Computed properties of Li2Cd2NP (R3m)

This crystal was built from Li2Mg2NP (R3m; itself made from LiZnN by substitution) by replacing Mg by Cd.

We optimised the atoms and lattice with plane-wave PBEsol in VASP, keeping the symmetry. For comparison we relaxed it with the machine-learned potential SevenNet-0.

Computing times, on virtual CPUs of a shared server
Method | k-points | One run
PBEsol (VASP) | 11×11×11 | 2.9 min on 1 CPU
r2SCAN+rVV10 (VASP) | 11×11×11 | 3.7 min on 6 CPUs
SevenNet-0 | n/a | under 1 s on 1 CPU
One run is the wall time to compute the 6-atom cell from scratch, at fixed geometry with those k-points, plus any analysis of its bands, orbitals and charges, which differs between methods.

A machine-learned potential finds that this structure, once disturbed, distorts and gains at least 6 meV per atom. The density of states is a broadened average over interpolated bands, and can be 20% or more from the value at the Fermi level itself. The formation energy's elemental references include orthorhombic P.

The crystal is trigonal (R3m). Its primitive cell in extended XYZ format, in Å:
6
Lattice="2.03 3.516 0 -2.03 3.516 0 0 -2.344 6.4703" pbc="T T T"
Li 0 2.344 5.82
Li 0 0 2.18
N 0 0 0.052
Cd 0 4.688 4.222
Cd 0 2.344 0.661
P 0 2.344 3.241

Property | Method and value
Formation energy (eV/atom) | PBEsol gives −0.183, SevenNet-0 gives −0.152
Volume per atom (Å³) | PBEsol gives 15.39, SevenNet-0 gives 16.12
Bulk modulus (GPa) | SevenNet-0 gives 63
Density of states at E_F (states/eV per atom) | PBEsol gives 0.06

It has no band gap in PBEsol.

At 0 K, SevenNet-0 finds it unstable, with imaginary vibration in a supercell of 48 atoms (down to 36i cm⁻¹).